Trigonal Al5PAs4 from first principles

This crystal was built from In5PAs4 (R3m; itself made from InAs by substitution) by replacing In by Al.

How was it computed?
Structure relaxed by PBE in the program VASP. Relaxed separately: the machine-learned potential PET-MAD-S 1.6.

Computing times, on virtual CPUs of a shared server
Method | k-points | One run
PBE (VASP) | 8×8×8 | 3.8 min on 1 CPU
PET-MAD-S 1.6 | n/a | under 1 s on 1 CPU
One run is the wall time to compute the 10-atom cell from scratch, at fixed geometry with those k-points, plus any analysis of its bands, orbitals and charges, which differs between methods.

The formation energy's elemental references include orthorhombic P.

What does the calculation predict?
Property | Method and value
Band gap (eV) | PBE gives 1.43
Formation energy (eV/atom) | PBE gives −0.511, PET-MAD-S 1.6 gives −0.636
Volume per atom (Å³) | PBE gives 22.98, PET-MAD-S 1.6 gives 22.43
Bulk modulus (GPa) | PET-MAD-S 1.6 gives 70
Harmonic-mean electron mass (m_e) | PBE gives 0.330
Harmonic-mean hole mass (m_e) | PBE gives 0.26

In PBE the gap is indirect; the valence edge is mainly As p; the conduction edge is mainly Al p and As s.

What is known of its stability?
At 0 K, PET-MAD-S 1.6 finds no imaginary vibration in a supercell of 40 atoms.

Where are the atoms?
The crystal is trigonal (R3m). Its primitive cell in extended XYZ format, in Å:
10
Lattice="-4.0206 0 0 2.0103 -3.4819 0 2.0103 1.1606 16.4174" pbc="T T T"
P 0 0 9.845
As 0 -2.321 16.4
As 2.01 -1.161 13.078
As 0 -2.321 6.627
As -2.01 -1.161 3.305
Al 2.01 -1.161 15.557
Al 0 0 12.233
Al 0 -2.321 9.109
Al -2.01 -1.161 5.785
Al 0 0 2.462